Crystal record: Fe10B4GaGe (I422)

This crystal was modelled from Fe5B2Si (I4/mcm) by replacing Si by Ga, then replacing 50% of the Ga by Ge in an ordered pattern.

VASP relaxed the cell in r2SCAN, with PBE PAW potentials (B, Fe, Ga_d, Ge_d), a 520 eV cutoff, Gaussian smearing of 0.1 eV. A copy was also relaxed with PBEsol (GPAW) and the machine-learned potential MACE-MPA-0.

Computing times, on virtual CPUs of a shared AMD EPYC server
Method | k-points | One run
r2SCAN (VASP) | 8×8×8 | not given
r2SCAN (GPAW) | 8×8×8 | 15 min on 8 CPUs
PBEsol (GPAW) | 8×8×8 | 6.3 min on 8 CPUs
MVS (VASP) | 8×8×8 | not given
MACE-MPA-0 | n/a | under 1 s on 1 CPU
PBEsol+DMFT (w2dynamics) | 6×6×6 | not given
One run is the wall time to compute the 16-atom cell from scratch, at fixed geometry with those k-points, plus any analysis of its bands, orbitals and charges, which differs between methods. DMFT's k-points and times are for primitive cells, which can have fewer atoms, and one run covers its bands and all the iterations of its loop.

r2SCAN tends to overstate a metal's moments. The density of states is a broadened average over interpolated bands, and can be 20% or more from the value at the Fermi level itself. The spins were started parallel, and another order may lie lower.

Property | Method and value
Formation energy (eV/atom) | r2SCAN gives −0.164, PBEsol gives −0.269, MACE-MPA-0 gives −0.241
Spin moment per atom (μB) | r2SCAN gives 1.47, PBEsol gives 1.09
Volume per atom (Å³) | r2SCAN gives 10.28, PBEsol gives 9.90, MACE-MPA-0 gives 10.10
Bulk modulus (GPa) | MACE-MPA-0 gives 191
Density of states within 0.4 eV of E_F (states/eV per atom) | r2SCAN gives 0.50, PBEsol gives 0.88

It has no band gap in r2SCAN, and the states at the Fermi level are mainly Fe d. Dynamical mean-field theory (PBEsol+DMFT in w2dynamics; U = 6.6 eV and J = 0.82 eV on Fe d) describes the paramagnet at 600 K. Such results depend on U and J. The paramagnet is a metal whose quasiparticles are damped, so its mass enhancement is rough. It has a mass enhancement of 3.0 and unscreened d moments of up to 1.4 μB.

At 0 K, MACE-MPA-0 finds no imaginary vibration at the zone centre.

data_Fe10B4GaGe
_symmetry_space_group_name_H-M 'I422'
_symmetry_Int_Tables_number 97
_cell_length_a 5.604
_cell_length_b 5.604
_cell_length_c 10.479
_cell_angle_alpha 90
_cell_angle_beta 90
_cell_angle_gamma 90
loop_
_atom_site_label
_atom_site_fract_x
_atom_site_fract_y
_atom_site_fract_z
B1 0.3817 0.1183 0.25
Ge1 0 0 0
Ga1 0 0 0.5
Fe1 0 0 0.2514
Fe2 0.1651 0.3328 0.1156